Relaxed structures: HfSnS4

The crystal structure of HfSnS4 was changed from R-3m to Cmmm, P21/c or I41/a. The composition was held, and the atoms and the lattice relaxed within each structure's symmetry.

HfSnS4 (Cmmm), unstable to distortion according to a learned potential, relaxed in PBE (ABINIT):
{"group": "Cmmm", "cell": {"a": 8.568, "b": 8.72, "c": 3.771}, "sites": [["Hf", "2b", 0, 0.5, 0], ["S", "4g", 0.1979, 0, 0], ["S", "4j", 0, 0.3089, 0.5], ["Sn", "2d", 0, 0, 0.5]]}
